Relaxed structures: BaLa8Ir4

One point defect at a time was put into BaLa8Ir4: Ir vacancy (site 1 of 2); La interstitial; N interstitial. The perfect cell has 26 atoms. Its lattice was held, and the atoms relaxed.

BaLa8Ir4 (P-1), relaxed in r2SCAN:
{"group": "P-1", "cell": {"a": 4.332, "b": 10.594, "c": 10.659, "alpha": 89.78, "beta": 78.28, "gamma": 78.2}, "sites": [["Ba", "1a", 0, 0, 0], ["Ir", "2i", 0.1534, 0.5163, 0.1771], ["Ir", "2i", 0.3227, 0.8251, 0.5291], ["La", "2i", 0.0448, 0.3021, 0.6082], ["La", "2i", 0.3089, 0.0323, 0.3508], ["La", "2i", 0.3264, 0.63, 0.7181], ["La", "2i", 0.3502, 0.3519, 0.9455]]}

BaLa8Ir4 (P-1), relaxed in PBEsol:
{"group": "P-1", "cell": {"a": 4.248, "b": 10.355, "c": 10.561, "alpha": 92.93, "beta": 101.6, "gamma": 101.84}, "sites": [["Ba", "1a", 0, 0, 0], ["Ir", "2i", 0.1583, 0.4927, 0.8241], ["Ir", "2i", 0.317, 0.1722, 0.4618], ["La", "2i", 0.0444, 0.6818, 0.4076], ["La", "2i", 0.3104, 0.3533, 0.2665], ["La", "2i", 0.319, 0.9861, 0.6521], ["La", "2i", 0.3593, 0.6507, 0.069]]}

A neutral Ir vacancy (site 1 of 2) in BaLa8Ir4 (P-1), 26-atom cell, relaxed in r2SCAN:
25
Lattice="0 -8.6632 0 10.366 -2.1658 -0.292 0.7045 2.1658 10.4129" pbc="T T T"
La 3.709 -6.484 0.492
La 3.684 -2.174 0.473
Ir 5.157 -8.686 1.718
Ir 5.172 -4.305 1.725
La 6.734 -6.5 2.773
La 6.707 -2.162 2.764
La 10.322 -8.61 3.333
La 10.3 -4.376 3.336
La 3.414 -4.317 4.006
La 3.404 -0.013 4.007
Ir 8.864 -6.498 4.657
Ir 2.115 -6.525 5.453
Ir 2.09 -2.138 5.454
La 7.661 -8.642 6.182
La 7.65 -4.361 6.2
La 0.736 -4.34 6.755
La 0.836 0.005 6.808
La 4.365 -2.17 7.323
La 4.335 -6.493 7.371
Ir 5.946 -4.331 8.424
Ir 5.943 -0.003 8.392
La 7.384 -6.52 9.67
La 7.409 -2.148 9.654
Ba 11.062 -4.327 10.062
Ba 0.717 -6.501 10.387

A neutral Ir vacancy (site 1 of 2) in BaLa8Ir4 (P-1), 26-atom cell, relaxed in PBEsol:
25
Lattice="0 -8.4959 0 10.1344 -2.124 0.0089 0.9878 2.124 10.2983" pbc="T T T"
Ba 0.042 -4.244 0
La 3.639 -6.367 0.735
La 3.624 -2.127 0.716
Ir 5.205 -8.52 1.824
Ir 5.205 -4.224 1.827
La 6.822 -6.369 2.764
La 6.801 -2.127 2.775
La 10.368 -8.465 3.576
La 10.341 -4.266 3.581
La 3.619 -4.229 4.208
La 3.624 -0.017 4.206
Ir 8.831 -6.373 4.755
Ir 2.205 -6.402 5.531
Ir 2.178 -2.094 5.539
La 7.466 -8.49 6.116
La 7.461 -4.263 6.141
La 0.735 -4.257 6.723
La 0.798 0.01 6.779
La 4.31 -6.375 7.532
La 4.318 -2.124 7.505
Ir 5.969 -4.246 8.479
Ir 5.97 -0.006 8.452
La 7.522 -6.387 9.584
La 7.54 -2.115 9.579
Ba 1.017 -6.369 10.294

A neutral La interstitial in BaLa8Ir4 (P-1), 26-atom cell, relaxed in r2SCAN:
27
Lattice="0 -8.6632 0 10.366 -2.1658 -0.292 0.7045 2.1658 10.4129" pbc="T T T"
La 3.626 -6.693 0.452
La 3.587 -2.16 0.614
Ir 5.197 -8.718 1.69
Ir 4.863 -4.423 1.814
La 6.705 -2.316 2.544
La 6.612 -6.489 2.795
La 2.103 -4.627 2.866
La 9.962 -8.893 3.338
La 10.083 -4.344 3.348
La 3.41 -0.073 3.995
Ir 8.812 -6.63 4.643
Ir 8.715 -2.311 4.708
La 4.368 -4.089 4.989
Ir 2.237 -6.469 5.216
Ir 2.235 -2.277 5.379
La 7.438 -8.809 6.101
La 7.843 -4.514 6.333
La 0.811 -4.465 6.565
La 0.793 -0.024 6.604
La 4.152 -6.701 7.482
La 3.906 -2.089 7.875
Ir 5.635 -4.376 8.198
Ir 5.82 -0.068 8.518
La 7.267 -6.519 9.568
La 7.162 -2.29 9.59
Ba 10.76 -4.334 10.025
Ba 10.986 -0.086 10.068

A neutral La interstitial in BaLa8Ir4 (P-1), 26-atom cell, relaxed in PBEsol:
27
Lattice="0 -8.4959 0 10.1344 -2.124 0.0089 0.9878 2.124 10.2983" pbc="T T T"
Ba 9.81 -6.435 0.079
La 3.545 -6.553 0.642
La 3.534 -2.078 0.771
Ir 5.223 -8.53 1.782
Ir 4.885 -4.314 1.89
La 6.745 -2.272 2.591
La 6.645 -6.331 2.871
La 2.234 -4.467 3.084
La 10.118 -4.21 3.546
La 10.045 -8.804 3.552
La 3.565 -0.056 4.143
Ir 8.863 -6.521 4.673
Ir 8.623 -2.286 4.857
La 4.46 -4.013 5.071
Ir 2.285 -6.382 5.357
Ir 2.306 -2.225 5.443
La 7.336 -8.608 6.091
La 7.759 -4.501 6.361
La 0.828 -4.356 6.587
La 0.774 -0.076 6.645
La 4.148 -6.57 7.548
La 3.933 -2.038 7.949
Ir 5.663 -4.28 8.257
Ir 5.868 -0.051 8.537
La 7.392 -6.372 9.518
La 7.296 -2.251 9.538
Ba 11.044 -0.115 10.2

A neutral N interstitial in BaLa8Ir4 (P-1), 26-atom cell, relaxed in r2SCAN:
27
Lattice="0 -8.6632 0 10.366 -2.1658 -0.292 0.7045 2.1658 10.4129" pbc="T T T"
Ba 10.251 -6.471 -0.283
Ba 0.148 -8.616 0.222
La 3.693 -6.464 0.535
La 3.664 -2.128 0.551
Ir 5.146 -8.63 1.75
Ir 5.077 -4.295 1.789
N 1.033 0.028 2.651
La 6.725 -6.461 2.812
La 6.629 -2.129 2.877
La 10.307 -8.9 3.335
La 10.317 -4.034 3.334
La 3.072 0.039 3.854
La 3.36 -4.309 4.126
Ir 8.829 -6.467 4.675
Ir 8.727 -2.132 4.882
Ir 2.106 -6.454 5.601
Ir 2.122 -2.143 5.598
La 7.635 -8.553 6.184
La 7.635 -4.376 6.189
La 0.717 -4.297 6.785
La 0.738 0.039 6.905
La 4.281 -6.458 7.438
La 4.304 -2.131 7.427
Ir 5.888 -4.296 8.485
Ir 5.872 0.04 8.48
La 7.341 -6.483 9.715
La 7.326 -2.106 9.72

A neutral N interstitial in BaLa8Ir4 (P-1), 26-atom cell, relaxed in PBEsol:
27
Lattice="0 -8.4959 0 10.1344 -2.124 0.0089 0.9878 2.124 10.2983" pbc="T T T"
Ba 10.059 -6.339 0.052
Ba 0.169 -8.468 0.263
La 3.553 -6.415 0.846
La 3.554 -2.011 0.843
Ir 5.254 -8.459 1.878
Ir 5.034 -4.214 1.903
N 1.424 0.028 2.564
La 6.809 -6.287 2.798
La 6.747 -2.131 2.839
La 10.372 -8.704 3.562
La 10.387 -3.985 3.571
La 3.303 0.036 4.042
La 3.568 -4.217 4.336
Ir 8.802 -6.339 4.763
Ir 8.699 -2.096 4.947
Ir 2.184 -6.334 5.664
Ir 2.191 -2.092 5.684
La 7.417 -8.396 6.113
La 7.465 -4.285 6.177
La 0.7 -4.222 6.748
La 0.708 0.047 6.861
La 4.24 -6.344 7.614
La 4.239 -2.08 7.637
Ir 5.859 -4.22 8.563
Ir 5.883 0.046 8.551
La 7.464 -6.341 9.623
La 7.381 -2.084 9.667
